Crystal record: IrCuMgGa (I-4m2)

IrCuMgGa was derived from IrCuZnGa (I-4m2) by replacing Zn by Mg.

Structure relaxed by r2SCAN in the program VASP. Also run on that structure: RPA@r2SCAN (VASP). Relaxed separately: PBEsol (VASP) and the machine-learned potential PET-MAD-S 1.6.

Computing times, on virtual CPUs of a shared Intel Xeon server
Method | k-points | One run
r2SCAN (VASP) | 14×14×14 | not given
r2SCAN (GPAW) | 14×14×14 | 4.3 min on 8 CPUs
PBEsol (VASP) | 14×14×14 | not given
RPA@r2SCAN (VASP) | n/a | not given
PET-MAD-S 1.6 | n/a | 1 s on 1 CPU
One run is the wall time to compute the 4-atom cell from scratch, at fixed geometry with those k-points, plus any analysis of its bands, orbitals and charges, which differs between methods. The RPA's time for a cell covers about twenty starts of its program, on the primitive cell and several k-meshes, which count as one run.

The RPA's numerical error is about 5 meV per atom in a crystal with a clear gap and 15 in one without, or at times three times that, so it doesn't resolve smaller differences. The Fermi velocity is from interpolated bands, which at times puts it 10 to 20% too low. The density of states is a broadened average over interpolated bands, and can be 20% or more from the value at the Fermi level itself.

{"space_group": "I-4m2 (No. 119)", "abc_angstrom": [4.007, 4.007, 6.984], "angles": [90, 90, 90], "sites": [["Cu", "2b", 0, 0, 0.5], ["Mg", "2d", 0.5, 0, 0.25], ["Ga", "2c", 0, 0.5, 0.25], ["Ir", "2a", 0, 0, 0]]}

Property | r2SCAN | PBEsol | RPA@r2SCAN | PET-MAD-S 1.6
Formation energy (eV/atom) | −0.336 | −0.290 | −0.313 | −0.366
Volume per atom (Å³) | 14.02 | 13.91 | n/a | 13.98
Bulk modulus (GPa) | n/a | n/a | n/a | 142
Density of states at E_F (states/eV per atom) | 0.33 | 0.34 | n/a | n/a
Mean Fermi velocity (10⁵ m/s) | 7.7 | 7.0 | n/a | n/a

It has no band gap in r2SCAN.

At 0 K, PET-MAD-S 1.6 finds a vibration that is very soft or unstable.